Relaxed structures: Cd3SiO5

Biaxial strain was applied to Cd3SiO5 in the (001) plane. Positive strain is tensile. Indices refer to the conventional cell of the ordered crystal (P4/nmm). The atoms and the rest of the lattice relaxed, so that the only stress is the imposed one.

Cd3SiO5 (P4/nmm), relaxed in PBEsol (VASP):
{"group": "P4/nmm", "origin": 2, "cell": {"a": 6.817, "c": 5.02}, "sites": [["Cd", "2c", 0.25, 0.25, 0.9688], ["Cd", "4e", 0, 0, 0.5], ["O", "2c", 0.25, 0.25, 0.3952], ["O", "8i", 0.0593, 0.75, 0.2002], ["Si", "2a", 0.25, 0.75, 0]]}

Cd3SiO5 (P4/nmm), -0.5% biaxial strain in the (001) plane, relaxed in PBEsol (VASP):
{"group": "P4/nmm", "origin": 2, "cell": {"a": 6.783, "c": 5.051}, "sites": [["Cd", "2c", 0.25, 0.25, 0.9714], ["Cd", "4e", 0, 0, 0.5], ["O", "2c", 0.25, 0.25, 0.3947], ["O", "8i", 0.059, 0.75, 0.1999], ["Si", "2a", 0.25, 0.75, 0]]}

Cd3SiO5 (P4/nmm), +0.5% biaxial strain in the (001) plane, relaxed in PBEsol (VASP):
{"group": "P4/nmm", "origin": 2, "cell": {"a": 6.851, "c": 4.988}, "sites": [["Cd", "2c", 0.25, 0.25, 0.9662], ["Cd", "4e", 0, 0, 0.5], ["O", "2c", 0.25, 0.25, 0.3957], ["O", "8i", 0.0597, 0.75, 0.2006], ["Si", "2a", 0.25, 0.75, 0]]}

Cd3SiO5 (P4/nmm), +1% biaxial strain in the (001) plane, relaxed in PBEsol (VASP):
{"group": "P4/nmm", "origin": 2, "cell": {"a": 6.885, "c": 4.956}, "sites": [["Cd", "2c", 0.25, 0.25, 0.9636], ["Cd", "4e", 0, 0, 0.5], ["O", "2c", 0.25, 0.25, 0.3963], ["O", "8i", 0.06, 0.75, 0.201], ["Si", "2a", 0.25, 0.75, 0]]}

Cd3SiO5 (P4/nmm), +1% biaxial strain in the (001) plane, other dimensions held, relaxed in PBEsol (VASP):
{"group": "P4/nmm", "origin": 2, "cell": {"a": 6.885, "c": 5.02}, "sites": [["Cd", "2c", 0.25, 0.25, 0.9651], ["Cd", "4e", 0, 0, 0.5], ["O", "2c", 0.25, 0.25, 0.394], ["O", "8i", 0.0601, 0.75, 0.2], ["Si", "2a", 0.25, 0.75, 0]]}
